Orthorhombic Na2Bi2S3Se from first principles

The starting structure is that of NaBiS2 (I4_1/amd), with 1/4 of the S replaced by Se in one ordered arrangement.

How was it computed?
VASP relaxed the cell in PBE, with PBE PAW potentials (Na_pv, S, Se, Bi_d), a 450 eV cutoff, Gaussian smearing of 0.02 eV. That geometry also served for the hybrid HSE06@PBE (GPAW). A copy was also relaxed with the machine-learned potential PET-OMat-S.

Computing times, on virtual CPUs of a shared server
Method | k-points | One run
PBE (VASP) | 6×6×6 | not given
SCAN (GPAW) | 6×6×6 | 6.4 min on 4 CPUs
HSE06@PBE (GPAW) | 3×3×3 | 3.4 min on 2 CPUs
PET-OMat-S | n/a | under 1 s on 1 CPU
One run is the wall time to compute the 8-atom cell from scratch, at fixed geometry with those k-points, plus any analysis of its bands, orbitals and charges, which differs between methods.

A machine-learned potential finds that this structure, once disturbed, distorts and gains at least 10 meV per atom. Spin-orbit coupling is left out of the properties listed below, though the crystal holds Bi. The formation energy's elemental references include the S8 molecule. In PBE, the valence edge lies off the points of symmetry and was only roughly located, which at times puts the hole mass 10% or more off.

Where are the atoms?
The crystal is orthorhombic (Imm2). Its primitive cell in POSCAR format:
Na2Bi2S3Se
1.0
-2.8974 -2.8627 -5.974
2.8974 2.8627 -5.974
2.8974 -2.8627 5.974
Na S Se Bi
2 3 1 2
Direct
0.998 0.998 0
0.2437 0.7437 0.5
0.9901 0.4901 0.5
0.7388 0.7388 0
0.2639 0.2639 0
0.5088 0.0088 0.5
0.7556 0.2556 0.5
0.5012 0.5012 0

What does the calculation predict?
Method | Band gap (eV) | Formation energy (eV/atom) | Volume per atom (Å³) | Harmonic-mean hole mass (m_e)
PBE | 0.80 | −0.709 | 24.78 | 0.16
HSE06@PBE | 1.13 | n/a | n/a | n/a
PET-OMat-S | n/a | −0.703 | 24.87 | n/a

In PBE the gap is indirect; the valence edge is mainly S p and Bi s; the conduction edge is mainly Bi p.

What is known of its stability?
At 0 K, PET-OMat-S finds it unstable, with imaginary vibration at the zone centre (down to 113i cm⁻¹).